Relaxed structures: Ba2S

One point defect at a time was put into Ba2S: Ba vacancy (5-fold site); Ba vacancy (13-fold site); Ba interstitial. The perfect cell has 24 atoms. Its lattice was held, and the atoms relaxed.

Ba2S (P4/nmm), relaxed in r2SCAN:
{"group": "P4/nmm", "origin": 2, "cell": {"a": 4.553, "c": 12.813}, "sites": [["Ba", "2c", 0.25, 0.25, 0.1216], ["Ba", "2c", 0.25, 0.25, 0.6284], ["S", "2c", 0.25, 0.25, 0.8746]]}

Ba2S (P4/nmm), relaxed in PBEsol:
{"group": "P4/nmm", "origin": 2, "cell": {"a": 4.467, "c": 12.479}, "sites": [["Ba", "2c", 0.25, 0.25, 0.1218], ["Ba", "2c", 0.25, 0.25, 0.6277], ["S", "2c", 0.25, 0.25, 0.8728]]}

A neutral Ba vacancy (5-fold site) in Ba2S (P4/nmm), 24-atom cell, relaxed in r2SCAN:
{"group": "I4mm", "cell": {"a": 9.106, "c": 25.625}, "sites": [["Ba", "2a", 0, 0, 0.3173], ["Ba", "2a", 0, 0, 0.5619], ["Ba", "2a", 0, 0, 0.8064], ["Ba", "4b", 0, 0.5, 0.0626], ["Ba", "4b", 0, 0.5, 0.3147], ["Ba", "8c", 0.2435, 0.2435, 0.1823], ["Ba", "8c", 0.2438, 0.2438, 0.9444], ["S", "2a", 0, 0, 0.437], ["S", "2a", 0, 0, 0.9232], ["S", "4b", 0, 0.5, 0.4378], ["S", "8c", 0.2414, 0.2414, 0.564]]}

A neutral Ba vacancy (5-fold site) in Ba2S (P4/nmm), 24-atom cell, relaxed in PBEsol:
{"group": "I4mm", "cell": {"a": 8.935, "c": 24.958}, "sites": [["Ba", "2a", 0, 0, 0.3161], ["Ba", "2a", 0, 0, 0.5629], ["Ba", "2a", 0, 0, 0.8044], ["Ba", "4b", 0, 0.5, 0.0634], ["Ba", "4b", 0, 0.5, 0.314], ["Ba", "8c", 0.2431, 0.2431, 0.1837], ["Ba", "8c", 0.2443, 0.2443, 0.9435], ["S", "2a", 0, 0, 0.4368], ["S", "2a", 0, 0, 0.9216], ["S", "4b", 0, 0.5, 0.4373], ["S", "8c", 0.2427, 0.2427, 0.5648]]}

A neutral Ba vacancy (13-fold site) in Ba2S (P4/nmm), 24-atom cell, relaxed in r2SCAN:
{"group": "I4mm", "cell": {"a": 9.106, "c": 25.625}, "sites": [["Ba", "2a", 0, 0, 0.0586], ["Ba", "2a", 0, 0, 0.5637], ["Ba", "2a", 0, 0, 0.812], ["Ba", "4b", 0, 0.5, 0.0607], ["Ba", "4b", 0, 0.5, 0.3142], ["Ba", "8c", 0.2454, 0.2454, 0.1859], ["Ba", "8c", 0.246, 0.246, 0.4384], ["S", "2a", 0, 0, 0.4447], ["S", "2a", 0, 0, 0.9361], ["S", "4b", 0, 0.5, 0.4361], ["S", "8c", 0.2495, 0.2495, 0.0629]]}

A neutral Ba vacancy (13-fold site) in Ba2S (P4/nmm), 24-atom cell, relaxed in PBEsol:
{"group": "I4mm", "cell": {"a": 8.935, "c": 24.958}, "sites": [["Ba", "2a", 0, 0, 0.0589], ["Ba", "2a", 0, 0, 0.5636], ["Ba", "2a", 0, 0, 0.8117], ["Ba", "4b", 0, 0.5, 0.0611], ["Ba", "4b", 0, 0.5, 0.3142], ["Ba", "8c", 0.2463, 0.2463, 0.1858], ["Ba", "8c", 0.2463, 0.2463, 0.4388], ["S", "2a", 0, 0, 0.4425], ["S", "2a", 0, 0, 0.9351], ["S", "4b", 0, 0.5, 0.4354], ["S", "8c", 0.2495, 0.2495, 0.0637]]}

A neutral Ba interstitial in Ba2S (P4/nmm), 24-atom cell, relaxed in r2SCAN:
{"group": "I4mm", "cell": {"a": 9.106, "c": 25.625}, "sites": [["Ba", "2a", 0, 0, 0.0601], ["Ba", "2a", 0, 0, 0.3166], ["Ba", "2a", 0, 0, 0.5624], ["Ba", "2a", 0, 0, 0.6911], ["Ba", "2a", 0, 0, 0.8204], ["Ba", "4b", 0, 0.5, 0.063], ["Ba", "4b", 0, 0.5, 0.3099], ["Ba", "8c", 0.2384, 0.2384, 0.1849], ["Ba", "8c", 0.2486, 0.2486, 0.4407], ["S", "2a", 0, 0, 0.4378], ["S", "2a", 0, 0, 0.9382], ["S", "4b", 0, 0.5, 0.4346], ["S", "8c", 0.2474, 0.2474, 0.0608]]}

A neutral Ba interstitial in Ba2S (P4/nmm), 24-atom cell, relaxed in PBEsol:
{"group": "I4mm", "cell": {"a": 8.935, "c": 24.958}, "sites": [["Ba", "2a", 0, 0, 0.0611], ["Ba", "2a", 0, 0, 0.3157], ["Ba", "2a", 0, 0, 0.5613], ["Ba", "2a", 0, 0, 0.6898], ["Ba", "2a", 0, 0, 0.8194], ["Ba", "4b", 0, 0.5, 0.0635], ["Ba", "4b", 0, 0.5, 0.3097], ["Ba", "8c", 0.2382, 0.2382, 0.1857], ["Ba", "8c", 0.2489, 0.2489, 0.4401], ["S", "2a", 0, 0, 0.4368], ["S", "2a", 0, 0, 0.938], ["S", "4b", 0, 0.5, 0.4344], ["S", "8c", 0.2481, 0.2481, 0.0617]]}
